Relaxed structures: Sc3Te4

Films of Sc3Te4 with (001) faces were cut to different thicknesses. Each has the bulk's composition, and bare surfaces. The in-plane lattice was held at the bulk's, and all atoms relaxed.

The (001) surface of Sc3Te4 (C2/m), 6.3 Å film, relaxed in r2SCAN:
7
Lattice="4.1379 0 0 -2.069 7.6592 0 0 0 18.7097" pbc="T T F"
Te 2.069 3.567 6.584
Sc 2.069 1.443 8.141
Te 0 6.33 8.697
Sc 2.069 4.309 9.355
Te 0 2.288 10.013
Sc 2.069 7.174 10.568
Te 2.069 5.051 12.126

The (001) surface of Sc3Te4 (C2/m), 6.3 Å film, relaxed in PBEsol:
7
Lattice="4.0532 0 0 -2.0266 7.5597 0 0 0 18.7097" pbc="T T F"
Te 2.027 3.538 6.609
Sc 2.027 1.415 8.183
Te 0 6.221 8.656
Sc 2.027 4.253 9.355
Te 0 2.284 10.054
Sc 2.027 7.091 10.526
Te 2.027 4.967 12.101

The (001) surface of Sc3Te4 (C2/m), 12.6 Å film, relaxed in r2SCAN:
14
Lattice="4.1379 0 0 -2.069 7.6592 0 0 0 24.9924" pbc="T T F"
Te 2.069 3.659 6.453
Sc 2.069 1.479 7.976
Te 0 6.452 9.009
Sc 2.069 4.372 9.177
Te 0 2.301 9.765
Sc 2.069 7.318 11.062
Te 2.069 4.66 12.145
Te 2.069 0.607 12.847
Sc 0 5.609 13.93
Te 0 2.966 15.228
Sc 2.069 0.895 15.816
Te 2.069 6.475 15.983
Sc 2.069 3.789 17.016
Te 2.069 1.608 18.539

The (001) surface of Sc3Te4 (C2/m), 12.6 Å film, relaxed in PBEsol:
14
Lattice="4.0532 0 0 -2.0266 7.5597 0 0 0 24.9924" pbc="T T F"
Te 2.027 3.615 6.543
Sc 2.027 1.441 8.059
Te 0 6.345 9.041
Sc 2.027 4.299 9.247
Te 0 2.269 9.867
Sc 2.027 7.191 11.078
Te 2.027 4.555 12.16
Te 2.027 0.644 12.832
Sc 0 5.568 13.915
Te 0 2.93 15.126
Sc 2.027 0.9 15.745
Te 2.027 6.414 15.952
Sc 2.027 3.757 16.933
Te 2.027 1.583 18.449

The (001) surface of Sc3Te4 (C2/m), 18.8 Å film, relaxed in r2SCAN:
21
Lattice="4.1379 0 0 -2.069 7.6592 0 0 0 31.2751" pbc="T T F"
Te 2.069 3.688 6.395
Sc 2.069 1.502 7.911
Te 0 6.474 8.95
Sc 2.069 4.394 9.12
Te 0 2.324 9.697
Sc 2.069 7.34 10.995
Te 2.069 4.682 12.099
Te 2.069 0.66 12.757
Sc 0 5.642 13.883
Te 0 3.06 15.407
Sc 2.069 0.958 15.638
Te 2.069 6.516 15.868
Sc 2.069 3.935 17.392
Te 2.069 1.257 18.518
Te 0 4.894 19.176
Sc 0 2.236 20.28
Te 2.069 7.252 21.578
Sc 0 5.182 22.155
Te 2.069 3.102 22.326
Sc 2.069 0.415 23.365
Te 0 5.888 24.88

The (001) surface of Sc3Te4 (C2/m), 18.8 Å film, relaxed in PBEsol:
21
Lattice="4.0532 0 0 -2.0266 7.5597 0 0 0 31.2751" pbc="T T F"
Te 2.027 3.648 6.545
Sc 2.027 1.468 8.053
Te 0 6.369 9.037
Sc 2.027 4.324 9.249
Te 0 2.294 9.858
Sc 2.027 7.212 11.067
Te 2.027 4.575 12.174
Te 2.027 0.688 12.798
Sc 0 5.593 13.925
Te 0 3.018 15.364
Sc 2.027 0.946 15.638
Te 2.027 6.434 15.911
Sc 2.027 3.858 17.35
Te 2.027 1.204 18.477
Te 0 4.876 19.102
Sc 0 2.239 20.208
Te 2.027 7.158 21.417
Sc 0 5.128 22.026
Te 2.027 3.083 22.238
Sc 2.027 0.423 23.222
Te 0 5.804 24.73
